Relaxed structures: LaS

In LaS, every La atom was replaced by Sc or Mn. Each began in the structure of LaS, and the atoms and the lattice relaxed within its symmetry.

LaS (Fm-3m), relaxed in WC (SIESTA):
{"group": "Fm-3m", "cell": {"a": 5.835}, "sites": [["La", "4a", 0, 0, 0], ["S", "4b", 0, 0, 0.5]]}

ScS (Fm-3m), relaxed in WC (SIESTA):
{"group": "Fm-3m", "cell": {"a": 5.152}, "sites": [["S", "4b", 0, 0, 0.5], ["Sc", "4a", 0, 0, 0]]}

MnS (Fm-3m), spin-polarized, not the ground state, relaxed in PBE (Quantum ESPRESSO) (doubtful):
{"group": "Fm-3m", "cell": {"a": 5.129}, "sites": [["Mn", "4a", 0, 0, 0], ["S", "4b", 0, 0, 0.5]]}

MnS (Fm-3m), spin-polarized, not the ground state, relaxed in WC (SIESTA):
{"group": "Fm-3m", "cell": {"a": 4.981}, "sites": [["Mn", "4a", 0, 0, 0], ["S", "4b", 0, 0, 0.5]]}

ScS (Fm-3m), held on the lattice of LaS, relaxed in LDA (VASP):
{"group": "Fm-3m", "cell": {"a": 5.771}, "sites": [["S", "4b", 0, 0, 0.5], ["Sc", "4a", 0, 0, 0]]}

ScS (Fm-3m), held on the lattice of LaS, relaxed in WC (SIESTA):
{"group": "Fm-3m", "cell": {"a": 5.835}, "sites": [["S", "4b", 0, 0, 0.5], ["Sc", "4a", 0, 0, 0]]}
